Relaxed structures: FeTaF6

In FeTaF6, every Fe atom was replaced by Mg, Cr, Ni or Sn. Each began in the structure of FeTaF6, and the atoms and the lattice relaxed within its symmetry.

MgTaF6 (Fm-3m), relaxed in PBEsol:
{"group": "Fm-3m", "cell": {"a": 7.918}, "sites": [["F", "24e", 0, 0, 0.2503], ["Mg", "4a", 0, 0, 0], ["Ta", "4b", 0, 0, 0.5]]}

MgTaF6 (Fm-3m), relaxed in r2SCAN+rVV10:
{"group": "Fm-3m", "cell": {"a": 7.88}, "sites": [["F", "24e", 0, 0, 0.2492], ["Mg", "4a", 0, 0, 0], ["Ta", "4b", 0, 0, 0.5]]}

CrTaF6 (Fm-3m), spin-polarized, unstable to distortion according to a learned potential, relaxed in PBEsol:
{"group": "Fm-3m", "cell": {"a": 8.221}, "sites": [["Cr", "4a", 0, 0, 0], ["F", "24e", 0, 0, 0.2631], ["Ta", "4b", 0, 0, 0.5]]}

CrTaF6 (Fm-3m), spin-polarized, unstable to distortion according to a learned potential, relaxed in r2SCAN+rVV10:
{"group": "Fm-3m", "cell": {"a": 8.219}, "sites": [["Cr", "4a", 0, 0, 0], ["F", "24e", 0, 0, 0.2632], ["Ta", "4b", 0, 0, 0.5]]}

SnTaF6 (Fm-3m), relaxed in PBEsol (doubtful: two programs disagree under PBEsol):
{"group": "Fm-3m", "cell": {"a": 8.793}, "sites": [["F", "24e", 0, 0, 0.2769], ["Sn", "4a", 0, 0, 0], ["Ta", "4b", 0, 0, 0.5]]}

SnTaF6 (Fm-3m), relaxed in r2SCAN+rVV10:
{"group": "Fm-3m", "cell": {"a": 8.77}, "sites": [["F", "24e", 0, 0, 0.276], ["Sn", "4a", 0, 0, 0], ["Ta", "4b", 0, 0, 0.5]]}

SnTaF6 (Fm-3m), held on the lattice of FeTaF6, relaxed in r2SCAN:
{"group": "Fm-3m", "cell": {"a": 8.03}, "sites": [["F", "24e", 0, 0, 0.2642], ["Sn", "4a", 0, 0, 0], ["Ta", "4b", 0, 0, 0.5]]}

SnTaF6 (Fm-3m), held on the lattice of FeTaF6, relaxed in PBEsol:
{"group": "Fm-3m", "cell": {"a": 8.029}, "sites": [["F", "24e", 0, 0, 0.2643], ["Sn", "4a", 0, 0, 0], ["Ta", "4b", 0, 0, 0.5]]}

SnTaF6 (Fm-3m), held on the lattice of FeTaF6, relaxed in r2SCAN+rVV10:
{"group": "Fm-3m", "cell": {"a": 8.005}, "sites": [["F", "24e", 0, 0, 0.2639], ["Sn", "4a", 0, 0, 0], ["Ta", "4b", 0, 0, 0.5]]}
